Relaxed structures: W3Ti2Si2C7

Hydrostatic pressure was applied to W3Ti2Si2C7. The atoms and the lattice relaxed at each pressure.

W3Ti2Si2C7 (R3m), at 1.5 GPa, relaxed in r2SCAN (VASP):
{"group": "R3m", "cell": {"a": 3.19, "c": 57.892}, "sites": [["C", "3a", 0, 0, 0.1521], ["C", "3a", 0, 0, 0.2504], ["C", "3a", 0, 0, 0.3918], ["C", "3a", 0, 0, 0.5347], ["C", "3a", 0, 0, 0.682], ["C", "3a", 0, 0, 0.776], ["C", "3a", 0, 0, 0.9656], ["Si", "3a", 0, 0, 0.7143], ["Si", "3a", 0, 0, 0.8106], ["Ti", "3a", 0, 0, 0.0017], ["Ti", "3a", 0, 0, 0.1891], ["W", "3a", 0, 0, 0.2851], ["W", "3a", 0, 0, 0.4278], ["W", "3a", 0, 0, 0.5689]]}

W3Ti2Si2C7 (R3m), at 1.5 GPa, relaxed in PBEsol (VASP):
{"group": "R3m", "cell": {"a": 3.171, "c": 57.786}, "sites": [["C", "3a", 0, 0, 0.0342], ["C", "3a", 0, 0, 0.2239], ["C", "3a", 0, 0, 0.318], ["C", "3a", 0, 0, 0.4655], ["C", "3a", 0, 0, 0.6081], ["C", "3a", 0, 0, 0.7496], ["C", "3a", 0, 0, 0.8477], ["Si", "3a", 0, 0, 0.1892], ["Si", "3a", 0, 0, 0.2857], ["Ti", "3a", 0, 0, 0.811], ["Ti", "3a", 0, 0, 0.9983], ["W", "3a", 0, 0, 0.4314], ["W", "3a", 0, 0, 0.5723], ["W", "3a", 0, 0, 0.715]]}

W3Ti2Si2C7 (R3m), at 3 GPa, relaxed in r2SCAN (VASP):
{"group": "R3m", "cell": {"a": 3.182, "c": 57.788}, "sites": [["C", "3a", 0, 0, 0.1521], ["C", "3a", 0, 0, 0.2504], ["C", "3a", 0, 0, 0.3918], ["C", "3a", 0, 0, 0.5346], ["C", "3a", 0, 0, 0.6821], ["C", "3a", 0, 0, 0.7761], ["C", "3a", 0, 0, 0.9657], ["Si", "3a", 0, 0, 0.7143], ["Si", "3a", 0, 0, 0.8106], ["Ti", "3a", 0, 0, 0.0017], ["Ti", "3a", 0, 0, 0.189], ["W", "3a", 0, 0, 0.2851], ["W", "3a", 0, 0, 0.4278], ["W", "3a", 0, 0, 0.5688]]}

W3Ti2Si2C7 (R3m), at 3 GPa, relaxed in PBEsol (VASP):
{"group": "R3m", "cell": {"a": 3.163, "c": 57.688}, "sites": [["C", "3a", 0, 0, 0.1522], ["C", "3a", 0, 0, 0.2504], ["C", "3a", 0, 0, 0.3919], ["C", "3a", 0, 0, 0.5344], ["C", "3a", 0, 0, 0.682], ["C", "3a", 0, 0, 0.7762], ["C", "3a", 0, 0, 0.9659], ["Si", "3a", 0, 0, 0.7144], ["Si", "3a", 0, 0, 0.8107], ["Ti", "3a", 0, 0, 0.0017], ["Ti", "3a", 0, 0, 0.1889], ["W", "3a", 0, 0, 0.285], ["W", "3a", 0, 0, 0.4277], ["W", "3a", 0, 0, 0.5685]]}

W3Ti2Si2C7 (R3m), at 6 GPa, relaxed in r2SCAN (VASP):
{"group": "R3m", "cell": {"a": 3.167, "c": 57.585}, "sites": [["C", "3a", 0, 0, 0.0341], ["C", "3a", 0, 0, 0.2238], ["C", "3a", 0, 0, 0.3179], ["C", "3a", 0, 0, 0.4655], ["C", "3a", 0, 0, 0.6082], ["C", "3a", 0, 0, 0.7496], ["C", "3a", 0, 0, 0.848], ["Si", "3a", 0, 0, 0.1895], ["Si", "3a", 0, 0, 0.2856], ["Ti", "3a", 0, 0, 0.8112], ["Ti", "3a", 0, 0, 0.9982], ["W", "3a", 0, 0, 0.4313], ["W", "3a", 0, 0, 0.5722], ["W", "3a", 0, 0, 0.7149]]}

W3Ti2Si2C7 (R3m), at 6 GPa, relaxed in PBEsol (VASP):
{"group": "R3m", "cell": {"a": 3.148, "c": 57.509}, "sites": [["C", "3a", 0, 0, 0.1521], ["C", "3a", 0, 0, 0.2504], ["C", "3a", 0, 0, 0.3919], ["C", "3a", 0, 0, 0.5343], ["C", "3a", 0, 0, 0.6821], ["C", "3a", 0, 0, 0.7763], ["C", "3a", 0, 0, 0.9661], ["Si", "3a", 0, 0, 0.7144], ["Si", "3a", 0, 0, 0.8107], ["Ti", "3a", 0, 0, 0.0018], ["Ti", "3a", 0, 0, 0.1887], ["W", "3a", 0, 0, 0.285], ["W", "3a", 0, 0, 0.4277], ["W", "3a", 0, 0, 0.5684]]}
